Relaxed structures: InTe

One point defect at a time was put into InTe: Te vacancy; N interstitial. The perfect cell has 32 atoms. Its lattice was held, and the atoms relaxed.

A neutral N interstitial in InTe (Fm-3m), 32-atom cell, relaxed in PBEsol (VASP):
{"group": "R3m", "cell": {"a": 17.422, "c": 10.669}, "sites": [["In", "3a", 0, 0, 0.0063], ["In", "9b", 0.0014, 0.5007, 0.0057], ["In", "9b", 0.0723, 0.1446, 0.6712], ["In", "9b", 0.183, 0.0915, 0.3178], ["In", "18c", 0.0034, 0.2565, 0.0022], ["N", "3a", 0, 0, 0.6093], ["Te", "3a", 0, 0, 0.418], ["Te", "9b", 0.0082, 0.5041, 0.4886], ["Te", "9b", 0.0855, 0.171, 0.1637], ["Te", "9b", 0.1718, 0.0859, 0.845], ["Te", "18c", 0.0921, 0.425, 0.1715]]}
